Relaxed structures: Hf4Ag3PdCu4

The Ag and Pd atoms of Hf4Ag3PdCu4 were arranged in different patterns on the sites that they share. All patterns used one cell of 24 atoms with 8 of these sites, and the atoms and the lattice relaxed.

Hf4Ag3PdCu4 (Fmm2), relaxed in r2SCAN:
{"group": "Fmm2", "cell": {"a": 6.766, "b": 6.796, "c": 17.183}, "sites": [["Ag", "4a", 0, 0, 0.1605], ["Ag", "4a", 0, 0, 0.6595], ["Ag", "4a", 0, 0, 0.842], ["Cu", "8b", 0.25, 0.25, 0.0816], ["Cu", "8b", 0.25, 0.25, 0.4181], ["Hf", "4a", 0, 0, 0.0009], ["Hf", "4a", 0, 0, 0.4965], ["Hf", "8b", 0.25, 0.25, 0.2528], ["Pd", "4a", 0, 0, 0.3355]]}

Hf4Ag3PdCu4 (Fmm2), relaxed in PBEsol:
{"group": "Fmm2", "cell": {"a": 6.727, "b": 6.743, "c": 17.076}, "sites": [["Ag", "4a", 0, 0, 0.1605], ["Ag", "4a", 0, 0, 0.6594], ["Ag", "4a", 0, 0, 0.8418], ["Cu", "8b", 0.25, 0.25, 0.0818], ["Cu", "8b", 0.25, 0.25, 0.4179], ["Hf", "4a", 0, 0, 0.0008], ["Hf", "4a", 0, 0, 0.4967], ["Hf", "8b", 0.25, 0.25, 0.2527], ["Pd", "4a", 0, 0, 0.336]]}

Hf4Ag3PdCu4 (Cmmm), relaxed in PBEsol:
{"group": "Cmmm", "cell": {"a": 6.613, "b": 17.07, "c": 6.861}, "sites": [["Ag", "4i", 0, 0.1582, 0], ["Ag", "4j", 0, 0.1606, 0.5], ["Ag", "4j", 0, 0.3394, 0.5], ["Cu", "16r", 0.2483, 0.418, 0.2496], ["Hf", "2a", 0, 0, 0], ["Hf", "2b", 0, 0.5, 0], ["Hf", "2c", 0, 0.5, 0.5], ["Hf", "2d", 0, 0, 0.5], ["Hf", "8m", 0.25, 0.25, 0.2429], ["Pd", "4i", 0, 0.336, 0]]}

Hf4Ag3PdCu4 (Pmm2), relaxed in r2SCAN:
{"group": "Pmm2", "cell": {"a": 3.447, "b": 6.689, "c": 8.575}, "sites": [["Ag", "1c", 0.5, 0, 0.3249], ["Ag", "1c", 0.5, 0, 0.682], ["Ag", "1d", 0.5, 0.5, 0.3157], ["Cu", "2g", 0, 0.2491, 0.8365], ["Cu", "2g", 0, 0.2506, 0.1628], ["Hf", "1c", 0.5, 0, 0.0029], ["Hf", "1d", 0.5, 0.5, 0.9918], ["Hf", "2g", 0, 0.2577, 0.5061], ["Pd", "1d", 0.5, 0.5, 0.6719]]}

Hf4Ag3PdCu4 (Pmm2), relaxed in PBEsol:
{"group": "Pmm2", "cell": {"a": 3.411, "b": 6.665, "c": 8.524}, "sites": [["Ag", "1a", 0, 0, 0.3245], ["Ag", "1a", 0, 0, 0.6815], ["Ag", "1b", 0, 0.5, 0.3161], ["Cu", "2h", 0.5, 0.2493, 0.8359], ["Cu", "2h", 0.5, 0.2503, 0.1633], ["Hf", "1a", 0, 0, 0.0025], ["Hf", "1b", 0, 0.5, 0.9926], ["Hf", "2h", 0.5, 0.2576, 0.5057], ["Pd", "1b", 0, 0.5, 0.6731]]}

Hf4Ag3PdCu4 (Amm2), relaxed in r2SCAN:
{"group": "Amm2", "cell": {"a": 3.461, "b": 6.656, "c": 17.158}, "sites": [["Ag", "2a", 0, 0, 0.3406], ["Ag", "2a", 0, 0, 0.6594], ["Ag", "2a", 0, 0, 0.839], ["Cu", "4e", 0.5, 0.2471, 0.9186], ["Cu", "4e", 0.5, 0.2498, 0.0818], ["Hf", "2a", 0, 0, 0.0029], ["Hf", "2a", 0, 0, 0.4998], ["Hf", "4e", 0.5, 0.2432, 0.2469], ["Pd", "2a", 0, 0, 0.1636]]}

Hf4Ag3PdCu4 (Amm2), relaxed in PBEsol:
{"group": "Amm2", "cell": {"a": 3.433, "b": 6.618, "c": 17.056}, "sites": [["Ag", "2a", 0, 0, 0.3406], ["Ag", "2a", 0, 0, 0.6596], ["Ag", "2a", 0, 0, 0.8391], ["Cu", "4e", 0.5, 0.2475, 0.9184], ["Cu", "4e", 0.5, 0.2497, 0.0821], ["Hf", "2a", 0, 0, 0.0026], ["Hf", "2a", 0, 0, 0.4999], ["Hf", "4e", 0.5, 0.2434, 0.2471], ["Pd", "2a", 0, 0, 0.163]]}
